Relaxed structures: V2Cr3

Biaxial strain was applied to V2Cr3 in the (110) plane. Positive strain is tensile. The atoms and the rest of the lattice relaxed, so that the only stress is the imposed one.

V2Cr3 (I4/mmm), relaxed in LDA (VASP):
{"group": "I4/mmm", "cell": {"a": 2.835, "c": 14.232}, "sites": [["Cr", "2a", 0, 0, 0], ["Cr", "4e", 0, 0, 0.2032], ["V", "4e", 0, 0, 0.4004]]}

V2Cr3 (I4/mmm), relaxed in MS0 (VASP):
{"group": "I4/mmm", "cell": {"a": 2.868, "c": 14.447}, "sites": [["Cr", "2a", 0, 0, 0], ["Cr", "4e", 0, 0, 0.2044], ["V", "4e", 0, 0, 0.4005]]}

V2Cr3 (I4/mmm), -1% biaxial strain in the (110) plane, relaxed in r2SCAN (our DFT code):
{"group": "Fmmm", "cell": {"a": 4.03, "b": 4.117, "c": 14.313}, "sites": [["Cr", "4a", 0, 0, 0], ["Cr", "8i", 0, 0, 0.2033], ["V", "8i", 0, 0, 0.4005]]}

V2Cr3 (I4/mmm), -1% biaxial strain in the (110) plane, relaxed in PBEsol (our DFT code):
{"group": "Fmmm", "cell": {"a": 4.006, "b": 4.089, "c": 14.218}, "sites": [["Cr", "4a", 0, 0, 0], ["Cr", "8i", 0, 0, 0.2028], ["V", "8i", 0, 0, 0.4004]]}

V2Cr3 (I4/mmm), -1% biaxial strain in the (110) plane, relaxed in LDA (VASP):
{"group": "Fmmm", "cell": {"a": 3.968, "b": 4.053, "c": 14.09}, "sites": [["Cr", "4a", 0, 0, 0], ["Cr", "8i", 0, 0, 0.203], ["V", "8i", 0, 0, 0.4003]]}

V2Cr3 (I4/mmm), -1% biaxial strain in the (110) plane, relaxed in MS0 (VASP):
{"group": "Fmmm", "cell": {"a": 4.015, "b": 4.097, "c": 14.302}, "sites": [["Cr", "4a", 0, 0, 0], ["Cr", "8i", 0, 0, 0.2042], ["V", "8i", 0, 0, 0.4006]]}

V2Cr3 (I4/mmm), -1% biaxial strain in the (110) plane, relaxed in r2SCAN+rVV10 (our DFT code):
{"group": "Fmmm", "cell": {"a": 4.02, "b": 4.107, "c": 14.278}, "sites": [["Cr", "4a", 0, 0, 0], ["Cr", "8i", 0, 0, 0.2033], ["V", "8i", 0, 0, 0.4005]]}

V2Cr3 (I4/mmm), -1% biaxial strain in the (110) plane, relaxed in HSE06 (our DFT code):
{"group": "Fmmm", "cell": {"a": 3.998, "b": 4.101, "c": 14.263}, "sites": [["Cr", "4a", 0, 0, 0], ["Cr", "8i", 0, 0, 0.2043], ["V", "8i", 0, 0, 0.4012]]}

V2Cr3 (I4/mmm), -0.5% biaxial strain in the (110) plane, relaxed in r2SCAN (our DFT code):
{"group": "Fmmm", "cell": {"a": 4.05, "b": 4.093, "c": 14.385}, "sites": [["Cr", "4a", 0, 0, 0], ["Cr", "8i", 0, 0, 0.2034], ["V", "8i", 0, 0, 0.4005]]}

V2Cr3 (I4/mmm), -0.5% biaxial strain in the (110) plane, relaxed in PBEsol (our DFT code):
{"group": "Fmmm", "cell": {"a": 4.026, "b": 4.067, "c": 14.29}, "sites": [["Cr", "4a", 0, 0, 0], ["Cr", "8i", 0, 0, 0.2029], ["V", "8i", 0, 0, 0.4004]]}

V2Cr3 (I4/mmm), -0.5% biaxial strain in the (110) plane, relaxed in LDA (VASP):
{"group": "Fmmm", "cell": {"a": 3.988, "b": 4.031, "c": 14.161}, "sites": [["Cr", "4a", 0, 0, 0], ["Cr", "8i", 0, 0, 0.2031], ["V", "8i", 0, 0, 0.4004]]}

V2Cr3 (I4/mmm), -0.5% biaxial strain in the (110) plane, relaxed in MS0 (VASP):
{"group": "Fmmm", "cell": {"a": 4.035, "b": 4.076, "c": 14.375}, "sites": [["Cr", "4a", 0, 0, 0], ["Cr", "8i", 0, 0, 0.2043], ["V", "8i", 0, 0, 0.4005]]}

V2Cr3 (I4/mmm), -0.5% biaxial strain in the (110) plane, relaxed in r2SCAN+rVV10 (our DFT code):
{"group": "Fmmm", "cell": {"a": 4.04, "b": 4.083, "c": 14.35}, "sites": [["Cr", "4a", 0, 0, 0], ["Cr", "8i", 0, 0, 0.2033], ["V", "8i", 0, 0, 0.4005]]}

V2Cr3 (I4/mmm), -0.5% biaxial strain in the (110) plane, relaxed in HSE06 (our DFT code):
{"group": "Fmmm", "cell": {"a": 4.018, "b": 4.065, "c": 14.335}, "sites": [["Cr", "4a", 0, 0, 0], ["Cr", "8i", 0, 0, 0.2045], ["V", "8i", 0, 0, 0.4013]]}

V2Cr3 (I4/mmm), +0.5% biaxial strain in the (110) plane, relaxed in r2SCAN (our DFT code):
{"group": "Fmmm", "cell": {"a": 4.049, "b": 4.091, "c": 14.529}, "sites": [["Cr", "4a", 0, 0, 0], ["Cr", "8i", 0, 0, 0.2035], ["V", "8i", 0, 0, 0.4005]]}

V2Cr3 (I4/mmm), +0.5% biaxial strain in the (110) plane, relaxed in PBEsol (our DFT code):
{"group": "Fmmm", "cell": {"a": 4.026, "b": 4.067, "c": 14.433}, "sites": [["Cr", "4a", 0, 0, 0], ["Cr", "8i", 0, 0, 0.203], ["V", "8i", 0, 0, 0.4004]]}

V2Cr3 (I4/mmm), +0.5% biaxial strain in the (110) plane, relaxed in LDA (VASP):
{"group": "Fmmm", "cell": {"a": 3.987, "b": 4.029, "c": 14.304}, "sites": [["Cr", "4a", 0, 0, 0], ["Cr", "8i", 0, 0, 0.2032], ["V", "8i", 0, 0, 0.4004]]}

V2Cr3 (I4/mmm), +0.5% biaxial strain in the (110) plane, relaxed in MS0 (VASP):
{"group": "Fmmm", "cell": {"a": 4.035, "b": 4.076, "c": 14.519}, "sites": [["Cr", "4a", 0, 0, 0], ["Cr", "8i", 0, 0, 0.2045], ["V", "8i", 0, 0, 0.4004]]}

V2Cr3 (I4/mmm), +0.5% biaxial strain in the (110) plane, relaxed in r2SCAN+rVV10 (our DFT code):
{"group": "Fmmm", "cell": {"a": 4.039, "b": 4.081, "c": 14.494}, "sites": [["Cr", "4a", 0, 0, 0], ["Cr", "8i", 0, 0, 0.2035], ["V", "8i", 0, 0, 0.4005]]}

V2Cr3 (I4/mmm), +0.5% biaxial strain in the (110) plane, relaxed in HSE06 (our DFT code):
{"group": "Fmmm", "cell": {"a": 4.015, "b": 4.059, "c": 14.479}, "sites": [["Cr", "4b", 0, 0, 0.5], ["Cr", "8i", 0, 0, 0.2954], ["V", "8i", 0, 0, 0.0987]]}

V2Cr3 (I4/mmm), +1% biaxial strain in the (110) plane, relaxed in r2SCAN (our DFT code):
{"group": "Fmmm", "cell": {"a": 4.027, "b": 4.111, "c": 14.602}, "sites": [["Cr", "4a", 0, 0, 0], ["Cr", "8i", 0, 0, 0.2036], ["V", "8i", 0, 0, 0.4005]]}

V2Cr3 (I4/mmm), +1% biaxial strain in the (110) plane, relaxed in PBEsol (our DFT code):
{"group": "Fmmm", "cell": {"a": 4.005, "b": 4.087, "c": 14.505}, "sites": [["Cr", "4a", 0, 0, 0], ["Cr", "8i", 0, 0, 0.2031], ["V", "8i", 0, 0, 0.4004]]}

V2Cr3 (I4/mmm), +1% biaxial strain in the (110) plane, relaxed in LDA (VASP):
{"group": "Fmmm", "cell": {"a": 3.965, "b": 4.049, "c": 14.375}, "sites": [["Cr", "4a", 0, 0, 0], ["Cr", "8i", 0, 0, 0.2033], ["V", "8i", 0, 0, 0.4004]]}

V2Cr3 (I4/mmm), +1% biaxial strain in the (110) plane, relaxed in MS0 (VASP):
{"group": "Fmmm", "cell": {"a": 4.015, "b": 4.096, "c": 14.591}, "sites": [["Cr", "4a", 0, 0, 0], ["Cr", "8i", 0, 0, 0.2045], ["V", "8i", 0, 0, 0.4004]]}

V2Cr3 (I4/mmm), +1% biaxial strain in the (110) plane, relaxed in r2SCAN+rVV10 (our DFT code):
{"group": "Fmmm", "cell": {"a": 4.017, "b": 4.101, "c": 14.566}, "sites": [["Cr", "4a", 0, 0, 0], ["Cr", "8i", 0, 0, 0.2035], ["V", "8i", 0, 0, 0.4005]]}

V2Cr3 (I4/mmm), +1% biaxial strain in the (110) plane, relaxed in HSE06 (our DFT code):
{"group": "Fmmm", "cell": {"a": 3.993, "b": 4.079, "c": 14.551}, "sites": [["Cr", "4a", 0, 0, 0], ["Cr", "8i", 0, 0, 0.2047], ["V", "8i", 0, 0, 0.4013]]}

V2Cr3 (I4/mmm), +1% biaxial strain in the (110) plane, other dimensions held, relaxed in r2SCAN (our DFT code):
{"group": "Fmmm", "cell": {"a": 4.07, "b": 4.111, "c": 14.602}, "sites": [["Cr", "4a", 0, 0, 0], ["Cr", "8i", 0, 0, 0.2036], ["V", "8i", 0, 0, 0.4006]]}

V2Cr3 (I4/mmm), +1% biaxial strain in the (110) plane, other dimensions held, relaxed in PBEsol (our DFT code):
{"group": "Fmmm", "cell": {"a": 4.046, "b": 4.087, "c": 14.505}, "sites": [["Cr", "4b", 0, 0, 0.5], ["Cr", "8i", 0, 0, 0.2969], ["V", "8i", 0, 0, 0.0996]]}

V2Cr3 (I4/mmm), +1% biaxial strain in the (110) plane, other dimensions held, relaxed in LDA (VASP):
{"group": "Fmmm", "cell": {"a": 4.009, "b": 4.049, "c": 14.375}, "sites": [["Cr", "4b", 0, 0, 0.5], ["Cr", "8i", 0, 0, 0.2967], ["V", "8i", 0, 0, 0.0996]]}

V2Cr3 (I4/mmm), +1% biaxial strain in the (110) plane, other dimensions held, relaxed in MS0 (VASP):
{"group": "Fmmm", "cell": {"a": 4.056, "b": 4.096, "c": 14.591}, "sites": [["Cr", "4a", 0, 0, 0], ["Cr", "8i", 0, 0, 0.2046], ["V", "8i", 0, 0, 0.4004]]}

V2Cr3 (I4/mmm), +1% biaxial strain in the (110) plane, other dimensions held, relaxed in r2SCAN+rVV10 (our DFT code):
{"group": "Fmmm", "cell": {"a": 4.06, "b": 4.101, "c": 14.566}, "sites": [["Cr", "4a", 0, 0, 0], ["Cr", "8i", 0, 0, 0.2036], ["V", "8i", 0, 0, 0.4005]]}

V2Cr3 (I4/mmm), +1% biaxial strain in the (110) plane, other dimensions held, relaxed in HSE06 (our DFT code):
{"group": "Fmmm", "cell": {"a": 4.038, "b": 4.079, "c": 14.551}, "sites": [["Cr", "4a", 0, 0, 0], ["Cr", "8i", 0, 0, 0.2048], ["V", "8i", 0, 0, 0.4014]]}
